La4Se3S3 (Pm)

This crystal was built from La2Se3 (P21/m) by making a 1 + 1 superlattice of Se and S (010) planes.

Method
VASP relaxed the cell in PBEsol, with PBE PAW potentials (S, Se, La), a 450 eV cutoff, Gaussian smearing of 0.02 eV, at least 30 steps in each loop of a response to a field. That geometry also served for G0W0@r2SCAN (VASP).

Computing times, on virtual CPUs of a shared Intel Xeon server
Method | k-points | One run
PBEsol (VASP) | 6×3×3 | 2.8 min on 2 CPUs
r2SCAN (VASP) | 6×3×3 | 3.3 min on 6 CPUs
HLE17 (VASP) | 6×3×3 | 18 min on 1 CPU
HSE06 (VASP) | 3×2×2 | 9 min on 2 CPUs
TPSSh (VASP) | 3×2×2 | 56 min on 2 CPUs
G0W0@r2SCAN (VASP) | 3×2×2 | 10 min on 16 CPUs
QSGW (VASP) | 2×1×1 | 17 min on 8 CPUs
One run is the wall time to compute the 10-atom cell from scratch, at fixed geometry with those k-points, plus any analysis of its bands, orbitals and charges, which differs between methods.

The G0W0@r2SCAN gap is rough, as its basis and k-mesh aren't fully converged. The formation energy's elemental references include the S8 molecule. Optical values are for the mean permittivity over polarisations, from direct transitions, broadened by 0.1 eV or more, and lack excitons, local fields and phonons. They have a k-mesh of their own (8×4×4), which can leave them a few per cent off. For G0W0@r2SCAN they come from the transitions of PBEsol, all moved by the difference between the direct gaps, which can jump by a few tenths of an eV where that gap changes its k-point or its bands. The onset of absorption is not the band gap. In tests on known crystals, it was typically 23% too low in PBEsol and 8% too low in r2SCAN.

Structure
The crystal is monoclinic (Pm). Its primitive cell in fractional coordinates:
a, b, c = 4.152, 8.047, 8.304 Å; α, β, γ = 92.89°, 90°, 90°
S 0.25 0.5142 0.669
S 0.25 0.1722 0.8937
S 0.25 0.1227 0.3739
Se 0.75 0.4866 0.3319
Se 0.75 0.8138 0.1098
Se 0.75 0.8866 0.6212
La 0.25 0.8062 0.8554
La 0.75 0.1847 0.1412
La 0.25 0.744 0.3839
La 0.75 0.2689 0.62

Stability
At 0 K, the machine-learned potential PET-OMat-S finds no imaginary vibration in a supercell of 20 atoms.

Properties
Band gap (eV): PBEsol gives 0.74, G0W0@r2SCAN gives 1.66
Formation energy (eV/atom): PBEsol gives −2.050
Volume per atom (Å³): PBEsol gives 27.71
Onset of strong absorption (10 per μm), in eV: PBEsol gives 2.36, G0W0@r2SCAN gives 3.16

In PBEsol the gap is direct; the valence edge is mainly Se p and S p. QSGW tends to overestimate gaps. The self-consistent QSGW in the program VASP gives a band gap of 1.97 eV. PBEsol in the program GPAW has no result, as it didn't converge within the allowed steps. PBEsol+D3(BJ) in the program GPAW has no result, as it didn't converge within the allowed steps.